KNaCd2BiSb (P3m1)

This crystal was derived from KNaCd2Sb2 (P-3m1) by making a 1 + 1 superlattice of Sb and Bi (0001) planes (on the ordered crystal's own axes).

r2SCAN: meta-GGA DFT (VASP), gave the structure
PBEsol: plane-wave DFT (VASP), relaxed for itself
PET-OMAD-S: machine-learned potential, relaxed for itself

Computing times, on virtual CPUs of a shared Intel Xeon server
Method | k-points | One run
r2SCAN (VASP) | 9×9×5 | not given
r2SCAN (GPAW) | 9×9×5 | 2.6 min on 6 CPUs
PBEsol (VASP) | 9×9×5 | not given
SCAN (VASP) | 9×9×5 | not given
HSE06 (VASP) | 8×8×6 | not given
PET-OMAD-S | n/a | under 1 s on 1 CPU
One run is the wall time to compute the 6-atom cell from scratch, at fixed geometry with those k-points, plus any analysis of its bands, orbitals and charges, which differs between methods. HSE06 (VASP) takes its exact exchange from every second k-point along each axis.

The density of states is a broadened average over interpolated bands, and can be 20% or more from the value at the Fermi level itself.

Property | r2SCAN | PBEsol | PET-OMAD-S
Formation energy (eV/atom) | −0.417 | −0.294 | −0.294
Volume per atom (Å³) | 30.78 | 29.85 | 29.87
Bulk modulus (GPa) | n/a | n/a | 22
Density of states within 0.4 eV of E_F (states/eV per atom) | 0.09 | 0.10 | n/a

It has no band gap in r2SCAN. It has none in HSE06 either.

At 0 K, PET-OMAD-S finds no imaginary vibration in a supercell of 48 atoms.

The crystal is trigonal (P3m1). Its primitive cell in extended XYZ format, in Å:
6
Lattice="4.9031 0 0 -2.4515 4.2462 0 0 0 8.8708" pbc="T T T"
Na 0 0 4.462
K 0 0 0.03
Cd 2.452 1.415 2.981
Cd 0 2.831 5.754
Bi 2.452 1.415 6.528
Sb 0 2.831 2.423